Relaxed structures: Ga3AlPSb3

One point defect at a time was put into Ga3AlPSb3: Sb-on-Al antisite; P vacancy. The perfect cell has 32 atoms. Its lattice was held, and the atoms relaxed.

Ga3AlPSb3 (Pmm2), relaxed in PBEsol:
{"group": "Pmm2", "cell": {"a": 4.214, "b": 4.218, "c": 11.847}, "sites": [["Al", "1d", 0.5, 0.5, 0.7297], ["Ga", "1a", 0, 0, 0.5188], ["Ga", "1a", 0, 0, 0.9939], ["Ga", "1d", 0.5, 0.5, 0.2566], ["P", "1b", 0, 0.5, 0.6256], ["Sb", "1b", 0, 0.5, 0.1252], ["Sb", "1c", 0.5, 0, 0.3874], ["Sb", "1c", 0.5, 0, 0.8628]]}

A neutral Sb-on-Al antisite in Ga3AlPSb3 (Pmm2), 32-atom cell, relaxed in PBEsol:
{"group": "Fmm2", "cell": {"a": 8.437, "b": 16.856, "c": 23.693}, "sites": [["Al", "4a", 0, 0, 0.513], ["Al", "8c", 0, 0.2355, 0.5077], ["Ga", "4a", 0, 0, 0.2464], ["Ga", "4a", 0, 0, 0.738], ["Ga", "8c", 0, 0.2473, 0.2495], ["Ga", "16e", 0.2424, 0.1248, 0.8769], ["Ga", "16e", 0.2457, 0.1306, 0.1153], ["P", "8c", 0, 0.1203, 0.5645], ["P", "8c", 0, 0.1512, 0.0638], ["Sb", "4a", 0, 0, 0.0238], ["Sb", "8b", 0.25, 0.25, 0.1851], ["Sb", "8b", 0.25, 0.25, 0.4416], ["Sb", "8c", 0, 0.1214, 0.8084], ["Sb", "8c", 0, 0.1223, 0.3147], ["Sb", "8d", 0.2405, 0, 0.1763], ["Sb", "8d", 0.2479, 0, 0.4434]]}

A neutral Sb-on-Al antisite in Ga3AlPSb3 (Pmm2), 32-atom cell, relaxed in r2SCAN:
{"group": "Fmm2", "cell": {"a": 8.462, "b": 16.895, "c": 23.808}, "sites": [["Al", "4a", 0, 0, 0.9876], ["Al", "8c", 0, 0.2364, 0.9919], ["Ga", "4a", 0, 0, 0.2535], ["Ga", "4a", 0, 0, 0.7605], ["Ga", "8c", 0, 0.2477, 0.251], ["Ga", "16e", 0.2436, 0.1255, 0.6232], ["Ga", "16e", 0.2462, 0.1301, 0.3843], ["P", "8c", 0, 0.1203, 0.9361], ["P", "8c", 0, 0.151, 0.4356], ["Sb", "4a", 0, 0, 0.4781], ["Sb", "8b", 0.25, 0.25, 0.0579], ["Sb", "8b", 0.25, 0.25, 0.3152], ["Sb", "8c", 0, 0.1222, 0.6911], ["Sb", "8c", 0, 0.1229, 0.1858], ["Sb", "8d", 0.2418, 0, 0.3228], ["Sb", "8d", 0.247, 0, 0.0575]]}

A neutral P vacancy in Ga3AlPSb3 (Pmm2), 32-atom cell, relaxed in PBEsol:
31
Lattice="0 -8.4366 0 8.4282 -4.2183 0 0 4.2183 11.8466" pbc="T T T"
Sb 8.415 -10.54 1.424
Sb 4.204 -6.328 1.541
Sb 8.415 -6.322 1.472
Sb 4.198 -2.098 1.541
Ga 2.053 -6.297 3.068
Ga 6.371 -6.245 3.124
Ga 2.031 -2.181 3.124
Ga 6.35 -2.129 3.068
Sb 6.399 -8.432 4.595
Sb 2.003 0.006 4.595
Sb 1.911 -4.282 4.77
Sb 6.492 -4.144 4.77
Ga 4.201 0.005 6.021
Ga 4.201 -4.213 6.089
Ga 8.204 -8.638 6.598
Ga 0.199 0.212 6.598
P 4.234 -6.352 7.337
P 4.169 -2.074 7.337
P 8.415 -6.322 7.458
Al 6.345 -1.864 8.379
Al 2.058 1.875 8.379
Al 6.313 -6.244 8.652
Al 2.089 -2.181 8.652
Sb 2.087 -4.418 10.079
Sb 6.315 -4.008 10.079
Sb 2.103 -0.057 10.229
Sb 6.299 0.068 10.229
Ga 0.035 -4.231 11.715
Ga 4.201 -4.213 11.718
Ga 8.368 -4.195 11.715
Ga 4.201 0.005 11.813
